Relaxed structures: MoSeTe

One point defect at a time was put into MoSeTe: Se vacancy; Mo-on-Se antisite; Se-on-Mo antisite (next to 6 Se). The perfect cell has 24 atoms. Its lattice was held, and the atoms relaxed.

A neutral Mo-on-Se antisite in MoSeTe (P-6m2), 24-atom cell, spin-polarized, relaxed in rev-vdW-DF2 (VASP):
{"group": "P3m1", "cell": {"a": 6.831, "c": 13.539}, "sites": [["Mo", "1a", 0, 0, 0.4958], ["Mo", "1b", "1/3", "2/3", 0.0035], ["Mo", "1b", "1/3", "2/3", 0.3625], ["Mo", "3d", 0.0097, 0.5048, 0.4959], ["Mo", "3d", 0.3326, 0.1663, 0.0056], ["Se", "1b", "1/3", "2/3", 0.6197], ["Se", "3d", 0.3291, 0.1646, 0.3746], ["Se", "3d", 0.3325, 0.1662, 0.6167], ["Te", "1a", 0, 0, 0.1432], ["Te", "1a", 0, 0, 0.8674], ["Te", "3d", 0.0036, 0.5018, 0.1428], ["Te", "3d", 0.5006, 0.0013, 0.867]]}

A neutral Se-on-Mo antisite (next to 6 Se) in MoSeTe (P-6m2), 24-atom cell, spin-polarized, relaxed in rev-vdW-DF2 (VASP):
{"group": "Amm2", "cell": {"a": 13.539, "b": 6.831, "c": 11.832}, "sites": [["Mo", "2a", 0, 0, 0.4975], ["Mo", "2a", 0, 0, 0.9975], ["Mo", "2b", 0.5, 0, 0.6621], ["Mo", "4d", 0, 0.2499, 0.2484], ["Mo", "4e", 0.5, 0.239, 0.9109], ["Se", "2b", 0.5, 0, 0.2326], ["Se", "4c", 0.3794, 0, 0.9942], ["Se", "4c", 0.3802, 0, 0.4958], ["Se", "8f", 0.3719, 0.227, 0.7486], ["Te", "4c", 0.1371, 0, 0.6645], ["Te", "4c", 0.1373, 0, 0.1645], ["Te", "8f", 0.138, 0.2499, 0.9148]]}
